Relaxed structures: Mg3Zn5O8

In Mg3Zn5O8, one Mg atom in 9 (site 3 of 3) was replaced by Ca, Y or Sb. All runs used one cell of 48 atoms, in which the atoms and the lattice relaxed.

Mg3Zn5O8 (R3m), relaxed in r2SCAN+SOC:
{"group": "R3m", "cell": {"a": 3.224, "c": 62.971}, "sites": [["Mg", "3a", 0, 0, 0.2498], ["Mg", "3a", 0, 0, 0.8747], ["Mg", "3a", 0, 0, 0.9997], ["O", "3a", 0, 0, 0.031], ["O", "3a", 0, 0, 0.1563], ["O", "3a", 0, 0, 0.2811], ["O", "3a", 0, 0, 0.4063], ["O", "3a", 0, 0, 0.5315], ["O", "3a", 0, 0, 0.6565], ["O", "3a", 0, 0, 0.7813], ["O", "3a", 0, 0, 0.9061], ["Zn", "3a", 0, 0, 0.125], ["Zn", "3a", 0, 0, 0.375], ["Zn", "3a", 0, 0, 0.5002], ["Zn", "3a", 0, 0, 0.6253], ["Zn", "3a", 0, 0, 0.75]]}

Mg3Zn5O8 (R3m), relaxed in HSE06:
{"group": "R3m", "cell": {"a": 3.232, "c": 63.16}, "sites": [["Mg", "3a", 0, 0, 0.0003], ["Mg", "3a", 0, 0, 0.1252], ["Mg", "3a", 0, 0, 0.7502], ["O", "3a", 0, 0, 0.0939], ["O", "3a", 0, 0, 0.2187], ["O", "3a", 0, 0, 0.3435], ["O", "3a", 0, 0, 0.4684], ["O", "3a", 0, 0, 0.5938], ["O", "3a", 0, 0, 0.7189], ["O", "3a", 0, 0, 0.8436], ["O", "3a", 0, 0, 0.9691], ["Zn", "3a", 0, 0, 0.25], ["Zn", "3a", 0, 0, 0.3748], ["Zn", "3a", 0, 0, 0.4997], ["Zn", "3a", 0, 0, 0.6251], ["Zn", "3a", 0, 0, 0.8749]]}

Ca substituting for Mg (site 3 of 3) in Mg3Zn5O8 (R3m), 1 in 9, relaxed in r2SCAN:
48
Lattice="0 5.6212 0 -4.868 2.8106 0 0 -1.8738 21.0647" pbc="T T T"
O -3.248 1.875 0.603
O 0 1.871 0.604
O -1.62 4.686 0.603
Zn -3.255 1.879 2.572
Zn 0 1.862 2.573
Zn -1.613 4.69 2.572
O -1.636 0.944 3.24
O 0 3.733 3.24
O -3.232 3.755 3.24
Mg -1.636 0.944 5.211
Mg 0 3.732 5.211
Mg -3.232 3.755 5.211
O 0 0 5.765
O -1.623 2.811 5.915
O -3.245 5.621 5.915
Mg -1.623 2.81 7.916
Mg -3.245 5.621 7.916
Ca 0 0 7.99
O -3.07 1.773 8.631
O 0 2.076 8.631
O -1.798 4.583 8.631
Zn -3.204 1.85 10.588
Zn 0 1.921 10.588
Zn -1.664 4.661 10.588
O -1.59 0.918 11.235
O -3.278 3.729 11.235
O 0 3.785 11.235
Zn -1.614 0.932 13.207
Zn -3.254 3.743 13.207
Zn 0 3.757 13.207
O -1.623 2.811 13.837
O -3.245 5.621 13.837
O 0 0 13.862
Zn 0 0 15.83
Zn -1.622 2.811 15.812
Zn -3.246 5.621 15.812
O -3.242 1.872 16.456
O 0 1.877 16.456
O -1.626 4.683 16.456
Zn -3.243 1.873 18.426
Zn 0 1.874 18.426
Zn -1.625 4.684 18.426
O -1.622 0.936 19.088
O -3.246 3.747 19.088
O 0 3.748 19.082
Mg -1.622 0.937 21.061
Mg -3.246 3.747 21.061
Mg 0 3.748 21.053

Ca substituting for Mg (site 3 of 3) in Mg3Zn5O8 (R3m), 1 in 9, relaxed in PBEsol:
48
Lattice="0 5.6221 0 -4.8689 2.811 0 0 -1.8741 21.0526" pbc="T T T"
O -3.248 1.875 0.603
O 0 1.871 0.603
O -1.621 4.686 0.603
Zn -3.256 1.88 2.568
Zn 0 1.863 2.568
Zn -1.613 4.691 2.568
O -1.635 0.944 3.231
O 0 3.734 3.231
O -3.234 3.755 3.231
Mg -1.636 0.944 5.209
Mg 0 3.733 5.209
Mg -3.233 3.755 5.209
O 0 0 5.771
O -1.623 2.811 5.915
O -3.246 5.622 5.915
Mg -1.623 2.811 7.92
Mg -3.246 5.622 7.92
Ca 0 0 7.986
O -3.084 1.78 8.633
O 0 2.061 8.633
O -1.785 4.591 8.633
Zn -3.208 1.852 10.587
Zn 0 1.918 10.587
Zn -1.661 4.663 10.587
O -1.593 0.919 11.232
O -3.276 3.73 11.232
O 0 3.783 11.231
Zn -1.615 0.933 13.202
Zn -3.253 3.744 13.202
Zn 0 3.757 13.202
O -1.623 2.811 13.83
O -3.246 5.622 13.83
O 0 0 13.852
Zn 0 0 15.819
Zn -1.623 2.811 15.803
Zn -3.246 5.622 15.803
O -3.243 1.873 16.443
O 0 1.877 16.443
O -1.626 4.684 16.443
Zn -3.244 1.874 18.411
Zn 0 1.874 18.411
Zn -1.625 4.685 18.411
O -1.622 0.937 19.068
O -3.247 3.748 19.068
O 0 3.749 19.062
Mg -1.623 0.937 21.047
Mg -3.246 3.748 21.047
Mg 0 3.748 21.04

Ca substituting for Mg (site 3 of 3) in Mg3Zn5O8 (R3m), 1 in 9, relaxed in r2SCAN+SOC:
48
Lattice="0 5.6208 0 -4.8678 2.8104 0 0 -1.8737 21.0632" pbc="T T T"
O -3.248 1.875 0.603
O 0 1.871 0.604
O -1.62 4.685 0.603
Zn -3.255 1.879 2.572
Zn 0 1.862 2.573
Zn -1.613 4.69 2.572
O -1.636 0.944 3.24
O 0 3.732 3.24
O -3.232 3.755 3.24
Mg -1.636 0.944 5.211
Mg 0 3.732 5.211
Mg -3.232 3.755 5.211
O 0 0 5.764
O -1.623 2.81 5.914
O -3.245 5.621 5.914
Mg -1.623 2.81 7.915
Mg -3.245 5.621 7.915
Ca 0 0 7.99
O -3.07 1.773 8.63
O 0 2.075 8.63
O -1.797 4.583 8.63
Zn -3.204 1.85 10.587
Zn 0 1.921 10.587
Zn -1.664 4.66 10.587
O -1.59 0.918 11.234
O -3.278 3.729 11.234
O 0 3.785 11.234
Zn -1.614 0.932 13.206
Zn -3.253 3.742 13.206
Zn 0 3.757 13.206
O -1.623 2.81 13.836
O -3.245 5.621 13.836
O 0 0 13.861
Zn 0 0 15.829
Zn -1.622 2.811 15.811
Zn -3.245 5.621 15.811
O -3.242 1.872 16.455
O 0 1.877 16.455
O -1.626 4.683 16.455
Zn -3.243 1.873 18.425
Zn 0 1.874 18.425
Zn -1.625 4.684 18.425
O -1.622 0.936 19.086
O -3.246 3.747 19.086
O 0 3.748 19.081
Mg -1.622 0.937 21.06
Mg -3.245 3.747 21.06
Mg 0 3.747 21.052

Ca substituting for Mg (site 3 of 3) in Mg3Zn5O8 (R3m), 1 in 9, relaxed in HSE06:
48
Lattice="0 5.6329 0 -4.8782 2.8165 0 0 -1.8776 21.1386" pbc="T T T"
Mg -1.626 2.816 0
Mg -3.252 5.633 0
O -3.255 1.879 0.61
O 0 1.875 0.61
O -1.624 4.695 0.61
Zn -3.261 1.883 2.586
Zn 0 1.867 2.586
Zn -1.617 4.699 2.586
O -1.639 0.946 3.257
O 0 3.74 3.257
O -3.239 3.763 3.257
Mg -1.64 0.947 5.228
Mg 0 3.739 5.228
Mg -3.238 3.763 5.228
O 0 0 5.777
O -1.626 2.816 5.935
O -3.252 5.633 5.935
Mg -1.626 2.816 7.94
Mg -3.252 5.633 7.94
Ca 0 0 7.995
O -3.084 1.781 8.649
O 0 2.072 8.649
O -1.794 4.597 8.649
Zn -3.213 1.855 10.616
Zn 0 1.923 10.616
Zn -1.666 4.671 10.616
O -1.596 0.922 11.269
O -3.282 3.738 11.269
O 0 3.79 11.269
Zn -1.618 0.934 13.249
Zn -3.26 3.751 13.249
Zn 0 3.764 13.249
O 0 0 13.909
O -1.626 2.817 13.888
O -3.252 5.633 13.888
Zn 0 0 15.885
Zn -1.626 2.817 15.87
Zn -3.252 5.633 15.87
O -3.249 1.876 16.521
O 0 1.88 16.521
O -1.629 4.693 16.521
Zn -3.25 1.878 18.499
Zn 0 1.878 18.499
Zn -1.628 4.694 18.499
O -1.625 0.938 19.165
O -3.253 3.755 19.165
O 0 3.756 19.16
Mg 0 -1.877 21.131

Y substituting for Mg (site 3 of 3) in Mg3Zn5O8 (R3m), 1 in 9, relaxed in r2SCAN:
48
Lattice="0 5.6518 0.0012 -4.896 2.8259 0.0006 0 -1.8793 21.0466" pbc="T T T"
O -3.264 1.884 0.6
O 0 1.884 0.6
O -1.632 4.71 0.6
Zn -3.265 1.885 2.555
Zn 0 1.883 2.555
Zn -1.631 4.71 2.555
O -1.632 0.942 3.25
O -3.264 3.768 3.25
O 0 3.768 3.25
Mg -1.651 0.954 5.192
Mg 0 3.747 5.192
Mg -3.245 3.78 5.192
O 0 0.001 5.906
O -1.632 2.827 5.906
O -3.264 5.653 5.906
Mg -1.632 2.828 7.878
Mg -3.264 5.654 7.878
Y 0 0.002 8.081
O -3.11 1.797 8.57
O 0 2.064 8.57
O -1.786 4.623 8.571
Zn -3.209 1.855 10.68
Zn 0 1.949 10.68
Zn -1.687 4.681 10.681
O -1.591 0.921 11.184
O -3.305 3.747 11.184
O 0 3.818 11.183
Zn -1.623 0.94 13.228
Zn -3.273 3.766 13.228
Zn 0 3.781 13.228
O 0 0.003 13.83
O -1.632 2.829 13.804
O -3.264 5.655 13.804
Zn 0 0.003 15.82
Zn -1.632 2.829 15.802
Zn -3.264 5.655 15.802
O -3.261 1.886 16.429
O 0 1.891 16.429
O -1.635 4.712 16.43
Zn -3.263 1.887 18.4
Zn 0 1.889 18.4
Zn -1.633 4.713 18.401
O -1.631 0.945 19.061
O -3.265 3.771 19.061
O 0 3.773 19.061
Mg -1.632 0.946 21.025
Mg -3.264 3.772 21.026
Mg 0 3.773 21.025

Y substituting for Mg (site 3 of 3) in Mg3Zn5O8 (R3m), 1 in 9, relaxed in PBEsol:
48
Lattice="0 5.6506 0.0016 -4.8953 2.8253 0.0008 0 -1.8775 21.0333" pbc="T T T"
O -3.264 1.884 0.598
O 0 1.884 0.598
O -1.632 4.709 0.598
Zn -3.264 1.884 2.549
Zn 0 1.883 2.549
Zn -1.631 4.709 2.55
O -1.632 0.942 3.237
O -3.264 3.767 3.238
O 0 3.768 3.238
Mg -1.652 0.955 5.186
Mg 0 3.745 5.187
Mg -3.243 3.78 5.187
O 0 0.001 5.905
O -1.632 2.827 5.908
O -3.264 5.652 5.909
Mg -1.632 2.828 7.884
Mg -3.263 5.653 7.884
Y 0 0.002 8.062
O -3.123 1.805 8.582
O 0 2.048 8.582
O -1.772 4.63 8.582
Zn -3.216 1.86 10.675
Zn 0 1.942 10.675
Zn -1.68 4.685 10.676
O -1.597 0.925 11.187
O -3.298 3.751 11.187
O 0 3.811 11.186
Zn -1.624 0.942 13.224
Zn -3.271 3.767 13.225
Zn 0 3.78 13.224
O 0 0.004 13.819
O -1.632 2.83 13.797
O -3.264 5.655 13.798
Zn 0 0.005 15.809
Zn -1.632 2.83 15.794
Zn -3.264 5.655 15.795
O -3.261 1.887 16.414
O 0 1.891 16.414
O -1.634 4.712 16.414
Zn -3.262 1.888 18.385
Zn 0 1.89 18.385
Zn -1.633 4.713 18.386
O -1.631 0.947 19.038
O -3.264 3.772 19.038
O 0 3.773 19.038
Mg -1.632 0.948 21.01
Mg -3.264 3.773 21.011
Mg 0 3.773 21.01

Y substituting for Mg (site 3 of 3) in Mg3Zn5O8 (R3m), 1 in 9, relaxed in r2SCAN+SOC:
48
Lattice="0 5.6517 0.0012 -4.8958 2.8258 0.0006 0 -1.8795 21.0426" pbc="T T T"
O -3.264 1.884 0.6
O 0 1.884 0.601
O -1.632 4.71 0.601
Zn -3.264 1.884 2.554
Zn 0 1.884 2.555
Zn -1.631 4.71 2.555
O -1.632 0.942 3.249
O -3.264 3.768 3.25
O 0 3.769 3.25
Mg -1.651 0.954 5.191
Mg 0 3.747 5.192
Mg -3.245 3.78 5.192
O 0 0.001 5.906
O -1.632 2.827 5.905
O -3.264 5.653 5.906
Mg -1.632 2.828 7.877
Mg -3.264 5.653 7.877
Y 0 0.002 8.081
O -3.11 1.797 8.569
O 0 2.064 8.569
O -1.786 4.622 8.57
Zn -3.209 1.855 10.678
Zn 0 1.95 10.678
Zn -1.687 4.681 10.679
O -1.591 0.921 11.181
O -3.305 3.747 11.182
O 0 3.818 11.181
Zn -1.623 0.94 13.226
Zn -3.273 3.766 13.226
Zn 0 3.781 13.226
O 0 0.003 13.826
O -1.632 2.829 13.8
O -3.264 5.655 13.8
Zn 0 0.003 15.817
Zn -1.632 2.829 15.799
Zn -3.264 5.655 15.799
O -3.261 1.886 16.425
O 0 1.891 16.425
O -1.635 4.712 16.425
Zn -3.262 1.887 18.396
Zn 0 1.889 18.396
Zn -1.633 4.713 18.397
O -1.631 0.945 19.057
O -3.265 3.771 19.057
O 0 3.773 19.057
Mg -1.632 0.946 21.021
Mg -3.264 3.772 21.021
Mg 0 3.772 21.021

Y substituting for Mg (site 3 of 3) in Mg3Zn5O8 (R3m), 1 in 9, relaxed in HSE06:
48
Lattice="0 5.6635 -0.0008 -4.9038 2.8317 -0.0004 0 -1.8908 21.1446" pbc="T T T"
O -3.27 1.888 0.61
O 0 1.888 0.61
O -1.634 4.72 0.609
Zn -3.271 1.889 2.573
Zn 0 1.886 2.573
Zn -1.633 4.721 2.572
O -1.636 0.945 3.265
O -3.268 3.776 3.265
O 0 3.774 3.265
Mg -1.657 0.957 5.211
Mg 0 3.75 5.211
Mg -3.247 3.788 5.211
O 0 0 5.911
O -1.635 2.832 5.927
O -3.269 5.663 5.927
Mg -1.635 2.831 7.904
Mg -3.269 5.663 7.904
Y 0 0 8.071
O -3.132 1.808 8.597
O 0 2.047 8.597
O -1.772 4.639 8.597
Zn -3.221 1.857 10.71
Zn 0 1.941 10.71
Zn -1.683 4.689 10.71
O -1.599 0.921 11.229
O -3.305 3.753 11.229
O 0 3.814 11.231
Zn -1.627 0.937 13.282
Zn -3.277 3.768 13.282
Zn 0 3.782 13.282
O 0 -0.003 13.898
O -1.635 2.829 13.875
O -3.269 5.661 13.874
Zn 0 -0.003 15.891
Zn -1.635 2.829 15.875
Zn -3.269 5.661 15.875
O -3.267 1.884 16.522
O 0 1.888 16.522
O -1.637 4.715 16.521
Zn -3.268 1.885 18.495
Zn 0 1.886 18.495
Zn -1.636 4.716 18.494
O -1.634 0.941 19.167
O -3.27 3.773 19.167
O 0 3.774 19.166
Mg -1.634 0.941 21.131
Mg -3.269 3.773 21.131
Mg 0 3.773 21.13

Sb substituting for Mg (site 3 of 3) in Mg3Zn5O8 (R3m), 1 in 9, relaxed in r2SCAN:
48
Lattice="0 5.6221 -0.0053 -4.876 2.811 -0.0027 0 -1.8937 21.1825" pbc="T T T"
O -3.254 1.884 0.582
O 0 1.879 0.582
O -1.622 4.695 0.579
Zn -1.611 4.703 2.549
Zn -3.265 1.892 2.552
Zn 0 1.872 2.553
O -1.642 0.959 3.214
O 0 3.742 3.218
O -3.234 3.77 3.211
Mg -1.629 0.955 5.186
Mg -3.247 3.766 5.184
Mg 0 3.762 5.193
O 0 0.026 5.702
O -1.628 2.827 5.882
O -3.248 5.638 5.88
Mg -1.626 2.801 7.833
Mg -3.25 5.612 7.83
Sb 0 -0.03 8.397
O 0 2.121 8.646
O -2.998 1.72 8.677
O -1.878 4.531 8.675
Zn -3.244 1.845 10.719
Zn 0 1.842 10.706
Zn -1.632 4.656 10.716
O -1.634 0.916 11.34
O -3.242 3.727 11.337
O 0 3.705 11.323
Zn -1.625 0.912 13.332
Zn -3.251 3.723 13.329
Zn 0 3.721 13.319
O 0 -0.026 13.943
O -1.624 2.789 13.943
O -3.252 5.6 13.94
Zn 0 -0.023 15.928
Zn -1.624 2.79 15.928
Zn -3.252 5.602 15.925
O -1.626 4.666 16.55
O -3.25 1.855 16.552
O 0 1.853 16.552
Zn -3.249 1.857 18.528
Zn 0 1.855 18.528
Zn -1.627 4.669 18.526
O -1.625 0.922 19.184
O -3.251 3.733 19.182
O 0 3.733 19.175
Mg 0 -1.887 21.153
Mg -1.626 0.924 21.161
Mg -3.251 3.735 21.158

Sb substituting for Mg (site 3 of 3) in Mg3Zn5O8 (R3m), 1 in 9, relaxed in PBEsol:
48
Lattice="0 5.6489 -0.0026 -4.8907 2.8244 -0.0013 0 -1.8926 21.0335" pbc="T T T"
O -3.26 1.882 0.6
O 0 1.883 0.6
O -1.631 4.707 0.599
Zn -3.258 1.88 2.554
Zn 0 1.884 2.554
Zn -1.632 4.704 2.552
O -1.626 0.937 3.235
O -3.265 3.762 3.234
O 0 3.769 3.235
Mg -1.637 0.942 5.19
Mg -3.254 3.766 5.189
Mg 0 3.755 5.19
O 0 -0.003 5.949
O -1.631 2.821 5.855
O -3.26 5.645 5.854
Mg -1.63 2.82 7.806
Mg -3.261 5.645 7.804
Sb 0 -0.007 8.243
O -3.047 1.756 8.564
O 0 2.123 8.56
O -1.844 4.58 8.563
Zn -3.241 1.867 10.654
Zn 0 1.9 10.653
Zn -1.65 4.691 10.653
O -1.625 0.933 11.195
O -3.266 3.758 11.193
O 0 3.767 11.193
Zn -1.629 0.935 13.22
Zn -3.262 3.76 13.219
Zn 0 3.763 13.219
O 0 -0.005 13.81
O -1.63 2.819 13.805
O -3.261 5.644 13.804
Zn 0 -0.006 15.8
Zn -1.63 2.818 15.796
Zn -3.26 5.643 15.795
O -3.26 1.877 16.416
O 0 1.877 16.416
O -1.63 4.701 16.415
Zn -3.26 1.875 18.386
Zn 0 1.875 18.386
Zn -1.63 4.699 18.385
O -1.63 0.934 19.04
O -3.26 3.758 19.039
O 0 3.758 19.04
Mg -1.63 0.931 21.013
Mg -3.26 3.756 21.012
Mg 0 3.756 21.013

Sb substituting for Mg (site 3 of 3) in Mg3Zn5O8 (R3m), 1 in 9, relaxed in r2SCAN+SOC:
48
Lattice="0 5.624 -0.0048 -4.8761 2.812 -0.0024 0 -1.8922 21.1714" pbc="T T T"
O -3.254 1.884 0.583
O 0 1.88 0.583
O -1.622 4.696 0.58
Zn -3.264 1.891 2.553
Zn 0 1.873 2.554
Zn -1.612 4.703 2.55
O -1.641 0.958 3.216
O 0 3.744 3.22
O -3.235 3.77 3.214
Mg -1.63 0.955 5.187
Mg -3.246 3.767 5.184
Mg 0 3.762 5.193
O 0 0.022 5.716
O -1.627 2.826 5.881
O -3.249 5.638 5.878
Mg -1.626 2.8 7.831
Mg -3.25 5.612 7.828
Sb 0 -0.029 8.384
O 0 2.124 8.643
O -2.999 1.719 8.669
O -1.877 4.531 8.667
Zn -3.243 1.847 10.71
Zn 0 1.85 10.7
Zn -1.633 4.659 10.708
O -1.632 0.918 11.329
O -3.244 3.73 11.327
O 0 3.712 11.316
Zn -1.625 0.915 13.322
Zn -3.251 3.727 13.32
Zn 0 3.726 13.312
O 0 -0.023 13.934
O -1.624 2.792 13.933
O -3.252 5.604 13.931
Zn 0 -0.02 15.92
Zn -1.625 2.794 15.918
Zn -3.252 5.606 15.916
O -3.25 1.858 16.543
O 0 1.856 16.542
O -1.626 4.67 16.54
Zn -3.25 1.86 18.519
Zn 0 1.858 18.519
Zn -1.626 4.672 18.516
O -1.625 0.924 19.175
O -3.251 3.736 19.172
O 0 3.736 19.166
Mg 0 -1.885 21.143
Mg -3.251 3.738 21.148
Mg -1.625 0.926 21.15
